Relaxed structures: MgAl7

In MgAl7, a fraction x of the Mg atoms was replaced by Ga. Every composition used one cell of 16 atoms with 2 of these sites, and the atoms and the lattice relaxed.

MgAl7 (R-3m), relaxed in LDA:
{"group": "R-3m", "cell": {"a": 2.783, "c": 59.318}, "sites": [["Al", "3b", 0, 0, 0.5], ["Al", "6c", 0, 0, 0.1254], ["Al", "6c", 0, 0, 0.2495], ["Al", "6c", 0, 0, 0.3754], ["Mg", "3a", 0, 0, 0]]}

GaAl7 (R-3m), relaxed in LDA:
{"group": "R-3m", "cell": {"a": 2.749, "c": 59.234}, "sites": [["Al", "3b", 0, 0, 0.5], ["Al", "6c", 0, 0, 0.1255], ["Al", "6c", 0, 0, 0.2493], ["Al", "6c", 0, 0, 0.3761], ["Ga", "3a", 0, 0, 0]]}
